Computed properties of Ti2MoIr3Co6 (Pmmm)

This crystal was built from Ta2MoIr3Co6 (Pmmm; itself made from TaCo3 by substitution) by replacing Ta by Ti.

How was it computed?
The geometry is from r2SCAN (our DFT code, 500 eV cutoff) under symmetry constraints. Single-point runs followed with the hybrid HSE06 (our DFT code). Values from PBEsol (our DFT code) and the machine-learned potential PET-OMat-S follow a separate relaxation.

Computing times, on virtual CPUs of a shared AMD EPYC server
Method | k-points | One run
r2SCAN (our DFT code) | 9×9×3 | 82 s on 1 CPU
r2SCAN (GPAW) | 9×9×3 | not given
PBEsol (our DFT code) | 9×9×3 | 54 s on 1 CPU
r2SCAN+rVV10 (our DFT code) | 9×9×3 | 64 s on 1 CPU
HSE06 (our DFT code) | 9×9×3 | 51 s on 8 CPUs
HISS (our DFT code) | 9×9×3 | 60 s on 8 CPUs
PET-OMat-S | n/a | under 1 s on 1 CPU
PBEsol+DMFT (w2dynamics) | 10×10×4 | not given
One run is the wall time to compute the 12-atom cell from scratch, at fixed geometry with those k-points, plus any analysis of its bands, orbitals and charges, which differs between methods. DMFT's k-points and times are for primitive cells, which can have fewer atoms, and one run covers its bands and all the iterations of its loop.

The properties listed below are for a state with no moment on Co. HSE06 tends to make a metal's bands too wide and its moments too large, so a GGA is often nearer to measurement. The density of states is a broadened average over interpolated bands, and can be 20% or more from the value at the Fermi level itself. A review of the runs doubts the formation energy and density of states from r2SCAN (our DFT code), r2SCAN+rVV10 (our DFT code), HSE06 (our DFT code) and HISS (our DFT code), as a missing or small moment may come from starting with too little spin, or none.

Where are the atoms?
The crystal is orthorhombic (Pmmm). Its primitive cell in fractional coordinates:
a, b, c = 3.702, 3.667, 10.904 Å; α, β, γ = 90°, 90°, 90°
Co 0 0.5 0
Co 0.5 0.5 0.8418
Co 0.5 0 0
Co 0.5 0.5 0.1582
Co 0.5 0 0.3292
Co 0.5 0 0.6708
Mo 0 0 0.5
Ti 0 0 0.8471
Ti 0 0 0.1529
Ir 0 0.5 0.3226
Ir 0 0.5 0.6774
Ir 0.5 0.5 0.5

What is known of its stability?
At 0 K, PET-OMat-S finds no imaginary vibration in a supercell of 48 atoms.

What does the calculation predict?
Property | r2SCAN | HSE06 | PBEsol | PET-OMat-S
Formation energy (eV/atom) | −0.195 | n/a | −0.320 | −0.299
Volume per atom (Å³) | 12.34 | n/a | 12.19 | 12.65
Bulk modulus (GPa) | n/a | n/a | n/a | 217
Density of states within 0.4 eV of E_F (states/eV per atom) | 0.80 | 0.31 | 0.99 | n/a

It has no band gap in r2SCAN, and the states at the Fermi level are mainly Co d. It has none in HSE06 or HISS either. Dynamical mean-field theory (PBEsol+DMFT in w2dynamics; U = 7.3 eV and J = 0.88 eV on Co d; U = 3.2 eV and J = 0.53 eV on Mo d; U = 3.7 eV and J = 0.57 eV on Ti d) describes the paramagnet at 600 K. Such results depend on U and J. The paramagnet is a Fermi liquid. It has a mass enhancement of 1.5 and no large unscreened d moment.